Relaxed structures: VFeSb

A uniaxial stress strained VFeSb along [1-100]. Positive strain is tensile. The atoms and the rest of the lattice relaxed, so that the only stress is the imposed one.

VFeSb (P63/mmc), spin-polarized, relaxed in r2SCAN (GPAW) (doubtful):
{"group": "P6_3/mmc", "cell": {"a": 4.412, "c": 5.377}, "sites": [["Fe", "2c", "1/3", "2/3", 0.25], ["Sb", "2d", "1/3", "2/3", 0.75], ["V", "2a", 0, 0, 0]]}

VFeSb (P63/mmc), -3% uniaxial strain along [1-100], spin-polarized, relaxed in PBEsol (our DFT code):
{"group": "Cmcm", "cell": {"a": 4.422, "b": 7.287, "c": 5.217}, "sites": [["Fe", "4c", 0, 0.3253, 0.75], ["Sb", "4c", 0, 0.3359, 0.25], ["V", "4a", 0, 0, 0]]}

VFeSb (P63/mmc), -1.5% uniaxial strain along [1-100], spin-polarized, relaxed in PBEsol (our DFT code):
{"group": "Cmcm", "cell": {"a": 4.378, "b": 7.4, "c": 5.207}, "sites": [["Fe", "4c", 0, 0.3294, 0.75], ["Sb", "4c", 0, 0.3346, 0.25], ["V", "4a", 0, 0, 0]]}

VFeSb (P63/mmc), +1.5% uniaxial strain along [1-100], spin-polarized, relaxed in PBEsol (our DFT code):
{"group": "Cmcm", "cell": {"a": 4.299, "b": 7.625, "c": 5.187}, "sites": [["Fe", "4c", 0, 0.337, 0.25], ["Sb", "4c", 0, 0.3321, 0.75], ["V", "4a", 0, 0, 0]]}

VFeSb (P63/mmc), +1.5% uniaxial strain along [1-100], spin-polarized, relaxed in r2SCAN (GPAW) (doubtful):
{"group": "Cmcm", "cell": {"a": 4.392, "b": 7.756, "c": 5.472}, "sites": [["Fe", "4c", 0, 0.3601, 0.25], ["Sb", "4c", 0, 0.3192, 0.75], ["V", "4a", 0, 0, 0]]}

VFeSb (P63/mmc), +3% uniaxial strain along [1-100], spin-polarized, relaxed in PBEsol (our DFT code):
{"group": "Cmcm", "cell": {"a": 4.262, "b": 7.738, "c": 5.171}, "sites": [["Fe", "4c", 0, 0.3413, 0.25], ["Sb", "4c", 0, 0.3305, 0.75], ["V", "4a", 0, 0, 0]]}

VFeSb (P63/mmc), +3% uniaxial strain along [1-100], spin-polarized, relaxed in r2SCAN (GPAW) (doubtful):
{"group": "Cmcm", "cell": {"a": 4.357, "b": 7.871, "c": 5.462}, "sites": [["Fe", "4c", 0, 0.3616, 0.25], ["Sb", "4c", 0, 0.3197, 0.75], ["V", "4a", 0, 0, 0]]}

VFeSb (P63/mmc), +3% uniaxial strain along [1-100], other dimensions held, spin-polarized, relaxed in PBEsol (our DFT code):
{"group": "Cmcm", "cell": {"a": 4.337, "b": 7.738, "c": 5.197}, "sites": [["Fe", "4c", 0, 0.338, 0.25], ["Sb", "4c", 0, 0.3318, 0.75], ["V", "4a", 0, 0, 0]]}

VFeSb (P63/mmc), +3% uniaxial strain along [1-100], other dimensions held, spin-polarized, relaxed in r2SCAN (GPAW) (doubtful):
{"group": "Cmcm", "cell": {"a": 4.412, "b": 7.871, "c": 5.378}, "sites": [["Fe", "4c", 0, 0.3618, 0.25], ["Sb", "4c", 0, 0.319, 0.75], ["V", "4a", 0, 0, 0]]}
